Relaxed structures: PtPdGeSi

In PtPdGeSi, every Pd atom was replaced by Co or Ni. Each began in the structure of PtPdGeSi, and the atoms and the lattice relaxed within its symmetry.

PtNiGeSi (P21/m), held on the lattice of PtPdGeSi, relaxed in PBEsol:
{"group": "P2_1/m", "cell": {"a": 5.618, "b": 3.607, "c": 6.08, "beta": 90.01}, "sites": [["Ge", "2e", 0.288, 0.75, 0.9164], ["Ni", "2e", 0.0059, 0.75, 0.2158], ["Pt", "2e", 0.4997, 0.75, 0.3103], ["Si", "2e", 0.1776, 0.25, 0.4194]]}
